Relaxed structures: GdVO4

In GdVO4, one Gd atom in 6 was replaced by Sr, Zr or Hf. All runs used one cell of 36 atoms, in which the atoms and the lattice relaxed.

Sr substituting for Gd in GdVO4 (I41/amd), 1 in 6, spin-polarized, relaxed in PBEsol:
{"group": "I-4m2", "cell": {"a": 7.229, "c": 19.003}, "sites": [["Gd", "2c", 0, 0.5, 0.25], ["Gd", "4e", 0, 0, 0.1657], ["Gd", "4f", 0, 0.5, 0.5828], ["O", "8i", 0, 0.1822, 0.9425], ["O", "8i", 0, 0.183, 0.2731], ["O", "8i", 0, 0.1884, 0.6158], ["O", "8i", 0, 0.3165, 0.1414], ["O", "8i", 0, 0.3171, 0.8072], ["O", "8i", 0, 0.3245, 0.475], ["Sr", "2b", 0, 0, 0.5], ["V", "2a", 0, 0, 0], ["V", "2d", 0, 0.5, 0.75], ["V", "4e", 0, 0, 0.3304], ["V", "4f", 0, 0.5, 0.0837]]}

Sr substituting for Gd in GdVO4 (I41/amd), 1 in 6, spin-polarized, relaxed in r2SCAN:
{"group": "I-4m2", "cell": {"a": 7.258, "c": 19.152}, "sites": [["Gd", "2c", 0, 0.5, 0.25], ["Gd", "4e", 0, 0, 0.1656], ["Gd", "4f", 0, 0.5, 0.5827], ["O", "8i", 0, 0.1815, 0.943], ["O", "8i", 0, 0.1822, 0.2737], ["O", "8i", 0, 0.1876, 0.6161], ["O", "8i", 0, 0.3172, 0.1411], ["O", "8i", 0, 0.3179, 0.8068], ["O", "8i", 0, 0.325, 0.4742], ["Sr", "2b", 0, 0, 0.5], ["V", "2a", 0, 0, 0], ["V", "2d", 0, 0.5, 0.75], ["V", "4e", 0, 0, 0.3305], ["V", "4f", 0, 0.5, 0.0839]]}

Zr substituting for Gd in GdVO4 (I41/amd), 1 in 6, spin-polarized, relaxed in PBEsol:
{"group": "I-4m2", "cell": {"a": 7.12, "c": 18.773}, "sites": [["Gd", "2c", 0, 0.5, 0.25], ["Gd", "4e", 0, 0, 0.1677], ["Gd", "4f", 0, 0.5, 0.5826], ["O", "8i", 0, 0.1775, 0.5998], ["O", "8i", 0, 0.1831, 0.2787], ["O", "8i", 0, 0.1845, 0.9421], ["O", "8i", 0, 0.3061, 0.4733], ["O", "8i", 0, 0.3166, 0.1413], ["O", "8i", 0, 0.3166, 0.8084], ["V", "2a", 0, 0, 0], ["V", "2d", 0, 0.5, 0.75], ["V", "4e", 0, 0, 0.3374], ["V", "4f", 0, 0.5, 0.083], ["Zr", "2b", 0, 0, 0.5]]}

Zr substituting for Gd in GdVO4 (I41/amd), 1 in 6, spin-polarized, relaxed in r2SCAN:
{"group": "I-4m2", "cell": {"a": 7.145, "c": 18.919}, "sites": [["Gd", "2c", 0, 0.5, 0.25], ["Gd", "4e", 0, 0, 0.1681], ["Gd", "4f", 0, 0.5, 0.5823], ["O", "8i", 0, 0.1768, 0.5997], ["O", "8i", 0, 0.1824, 0.2789], ["O", "8i", 0, 0.1837, 0.9425], ["O", "8i", 0, 0.3072, 0.4731], ["O", "8i", 0, 0.3171, 0.1409], ["O", "8i", 0, 0.3175, 0.8079], ["V", "2a", 0, 0, 0], ["V", "2d", 0, 0.5, 0.75], ["V", "4e", 0, 0, 0.3376], ["V", "4f", 0, 0.5, 0.083], ["Zr", "2b", 0, 0, 0.5]]}

Hf substituting for Gd in GdVO4 (I41/amd), 1 in 6, spin-polarized, relaxed in PBEsol:
{"group": "I-4m2", "cell": {"a": 7.111, "c": 18.768}, "sites": [["Gd", "2c", 0, 0.5, 0.25], ["Gd", "4e", 0, 0, 0.1678], ["Gd", "4f", 0, 0.5, 0.5827], ["Hf", "2b", 0, 0, 0.5], ["O", "8i", 0, 0.1773, 0.5992], ["O", "8i", 0, 0.1832, 0.2789], ["O", "8i", 0, 0.1846, 0.942], ["O", "8i", 0, 0.3046, 0.4733], ["O", "8i", 0, 0.3165, 0.8085], ["O", "8i", 0, 0.3167, 0.1411], ["V", "2a", 0, 0, 0], ["V", "2d", 0, 0.5, 0.75], ["V", "4e", 0, 0, 0.3377], ["V", "4f", 0, 0.5, 0.0828]]}

Hf substituting for Gd in GdVO4 (I41/amd), 1 in 6, spin-polarized, relaxed in r2SCAN:
{"group": "I-4m2", "cell": {"a": 7.134, "c": 18.907}, "sites": [["Gd", "2c", 0, 0.5, 0.25], ["Gd", "4e", 0, 0, 0.1683], ["Gd", "4f", 0, 0.5, 0.5825], ["Hf", "2b", 0, 0, 0.5], ["O", "8i", 0, 0.1764, 0.5986], ["O", "8i", 0, 0.1826, 0.279], ["O", "8i", 0, 0.1838, 0.9425], ["O", "8i", 0, 0.3057, 0.473], ["O", "8i", 0, 0.3171, 0.1405], ["O", "8i", 0, 0.3174, 0.808], ["V", "2a", 0, 0, 0], ["V", "2d", 0, 0.5, 0.75], ["V", "4e", 0, 0, 0.3379], ["V", "4f", 0, 0.5, 0.0828]]}
